Orthorhombic BaCu4P2 from first principles

The starting structure is a calculated one from the Open Quantum Materials Database.

Our DFT code relaxed the cell in r2SCAN, with our DFT code's soft PAW datasets, plane waves to 500 eV, Gaussian smearing of 0.1 eV. A copy was also relaxed with the hybrid HSE06 (our DFT code), PBEsol (our DFT code) and the machine-learned potential MACE-MPA-0.

Computing times, on virtual CPUs of a shared AMD EPYC server
Method | k-points | One run
r2SCAN (our DFT code) | 9×9×9 | 98 s on 1 CPU
PBEsol (our DFT code) | 9×9×9 | 63 s on 1 CPU
r2SCAN+SOC (our DFT code) | 9×9×9 | 2.9 min on 2 CPUs
MS-PBEl (VASP) | 9×9×9 | not given
HSE06 (our DFT code) | 7×7×7 | 88 s on 6 CPUs
MACE-MPA-0 | n/a | under 1 s on 1 CPU
One run is the wall time to compute the 7-atom cell from scratch, at fixed geometry with those k-points, plus any analysis of its bands, orbitals and charges, which differs between methods.

The formation energy's elemental references include orthorhombic P. HSE06 tends to make a metal's bands too wide and its moments too large, so a GGA is often nearer to measurement. The density of states is a broadened average over interpolated bands, and can be 20% or more from the value at the Fermi level itself.

Orthorhombic, Cmmm (No. 65), with a = 3.963 Å, b = 15.237 Å, c = 4.009 Å
P 4j (0, 0.3759, 1/2)
Cu 4i (0, 0.3066, 0), 4j (0, 0.2003, 1/2)
Ba 2a (0, 0, 0)

At 0 K, r2SCAN finds no imaginary vibration at the zone centre, though HSE06 finds it unstable, with imaginary vibration at the zone centre (down to 36i cm⁻¹).

Property | Method and value
Formation energy (eV/atom) | r2SCAN gives −0.492, HSE06 gives −0.481, PBEsol gives −0.448, MACE-MPA-0 gives −0.423
Volume per atom (Å³) | r2SCAN gives 17.29, HSE06 gives 17.77, PBEsol gives 16.66, MACE-MPA-0 gives 17.87
Bulk modulus (GPa) | PBEsol gives 80, MACE-MPA-0 gives 64
Density of states at E_F (states/eV per atom) | r2SCAN gives 0.35, HSE06 gives 0.26, PBEsol gives 0.37
Shear modulus (GPa) | PBEsol gives 36, MACE-MPA-0 gives 31
Debye temperature from elasticity (K) | PBEsol gives 307, MACE-MPA-0 gives 287
Highest phonon at Γ (cm⁻¹) | r2SCAN gives 340, HSE06 gives 342, PBEsol gives 344, MACE-MPA-0 gives 313

It has no band gap in r2SCAN, and the states at the Fermi level are mainly P p and Cu d. It has none in HSE06 either.